Hg5S3Te2 (Imm2)

This crystal was built from Cd5S3Te2 (Imm2; itself made from CdS by substitution) by replacing Cd by Hg.

How was it computed?
Our DFT code relaxed the cell in r2SCAN, with our DFT code's soft PAW datasets, plane waves to 500 eV, Gaussian smearing of 0.02 eV. A copy was also relaxed with PBEsol (our DFT code).

Computing times, on virtual CPUs of a shared AMD EPYC server
Method | k-points | One run
r2SCAN (our DFT code) | 6×6×6 | 3.2 min on 1 CPU
PBEsol (our DFT code) | 6×6×6 | 1.8 min on 1 CPU
revTPSS (VASP) | 6×6×6 | not given
HSEsol (VASP) | 3×3×3 | not given
HSE06 (our DFT code) | 4×4×4 | 88 s on 4 CPUs
One run is the wall time to compute the 10-atom cell from scratch, at fixed geometry with those k-points, plus any analysis of its bands, orbitals and charges, which differs between methods. Semilocal runs correct the energies, forces and stresses of HSE06 (our DFT code) for a coarse k-mesh, and a single run's time leaves them out.

The formation energy's elemental references include the S8 molecule. For the thermal conductivity, force constants were fitted to randomly displaced supercells, with k-meshes of their own, for the phonons' Boltzmann equation with three-phonon, four-phonon and isotope scattering. The crystal is perfect, ordered and at its 0 K volume, and conduction and scattering by electrons are left out. With PBEsol, half of about 90 measured crystals came within a fifth and nine in ten within a factor of 1.7, not counting the softest and most anharmonic, for which no value is given. Heat that tunnels between modes is added, by Wigner's formula. Where a gap was too narrow for Born charges, long-range dipole forces are left out, which in tests changed a value by up to about 10%. A random alloy can conduct several times less than an ordered one, and tens of times less if its masses differ widely.

Where are the atoms?
The crystal is orthorhombic (Imm2). Its primitive cell in POSCAR format:
Hg5S3Te2
1.0
-4.3703 0 0
0 0 -6.159
2.1852 -10.9406 -3.0795
S Hg Te
3 5 2
Direct
0.9107 0.3405 0.8214
0.5 0.7447 0
0.0893 0.1619 0.1786
0.1885 0.8491 0.377
0.8115 0.2262 0.623
0.4065 0.5735 0.8131
0 0.9671 0
0.5935 0.3866 0.1869
0.6967 0.5535 0.3935
0.3033 0.947 0.6065

What is known of its stability?
At 0 K, r2SCAN finds no imaginary vibration at the zone centre.

What does the calculation predict?
Property | r2SCAN | PBEsol
Formation energy (eV/atom) | −0.195 | −0.159
Volume per atom (Å³) | 29.45 | 28.65
Mean lattice thermal conductivity at 300 K (W/(m K)) | n/a | 0.69
Bulk modulus (GPa) | n/a | 50

It has no band gap in r2SCAN. It has none in HSE06 either. BEEF-vdW in the program VASP disagrees on the volume per atom, giving 31.68 Å³.